Relaxed structures: Hf4N

Hydrostatic pressure was applied to Hf4N. The atoms and the lattice relaxed at each pressure.

Hf4N (Cmce), at 2.5 GPa, relaxed in r2SCAN (VASP):
{"group": "Cmce", "cell": {"a": 6.339, "b": 11.174, "c": 5.111}, "sites": [["Hf", "8e", 0.25, 0.0755, 0.75], ["Hf", "8f", 0, 0.1667, 0.2357], ["N", "4a", 0, 0, 0]]}

Hf4N (Cmce), at 2.5 GPa, relaxed in PBEsol (VASP):
{"group": "Cmce", "cell": {"a": 6.303, "b": 11.056, "c": 5.059}, "sites": [["Hf", "8e", 0.25, 0.0775, 0.75], ["Hf", "8f", 0, 0.1663, 0.2413], ["N", "4a", 0, 0, 0]]}

Hf4N (Cmce), at 5 GPa, relaxed in r2SCAN (VASP):
{"group": "Cmce", "cell": {"a": 6.312, "b": 11.108, "c": 5.081}, "sites": [["Hf", "8e", 0.25, 0.0762, 0.75], ["Hf", "8f", 0, 0.1669, 0.2374], ["N", "4a", 0, 0, 0]]}

Hf4N (Cmce), at 5 GPa, relaxed in PBEsol (VASP):
{"group": "Cmce", "cell": {"a": 6.278, "b": 10.988, "c": 5.028}, "sites": [["Hf", "8e", 0.25, 0.0784, 0.75], ["Hf", "8f", 0, 0.1663, 0.2435], ["N", "4a", 0, 0, 0]]}

Hf4N (Cmce), at 7.5 GPa, relaxed in r2SCAN (VASP):
{"group": "Cmce", "cell": {"a": 6.287, "b": 11.046, "c": 5.052}, "sites": [["Hf", "8e", 0.25, 0.0769, 0.75], ["Hf", "8f", 0, 0.1669, 0.2391], ["N", "4a", 0, 0, 0]]}

Hf4N (Cmce), at 7.5 GPa, relaxed in PBEsol (VASP):
{"group": "Cmce", "cell": {"a": 6.253, "b": 10.925, "c": 4.999}, "sites": [["Hf", "8e", 0.25, 0.0793, 0.75], ["Hf", "8f", 0, 0.1663, 0.2456], ["N", "4a", 0, 0, 0]]}

Hf4N (Cmce), at 10 GPa, relaxed in r2SCAN (VASP):
{"group": "Cmce", "cell": {"a": 6.263, "b": 10.987, "c": 5.024}, "sites": [["Hf", "8e", 0.25, 0.0776, 0.75], ["Hf", "8f", 0, 0.167, 0.2408], ["N", "4a", 0, 0, 0]]}

Hf4N (Cmce), at 10 GPa, relaxed in PBEsol (VASP):
{"group": "Cmce", "cell": {"a": 6.231, "b": 10.863, "c": 4.971}, "sites": [["Hf", "8e", 0.25, 0.0802, 0.75], ["Hf", "8f", 0, 0.1662, 0.2478], ["N", "4a", 0, 0, 0]]}
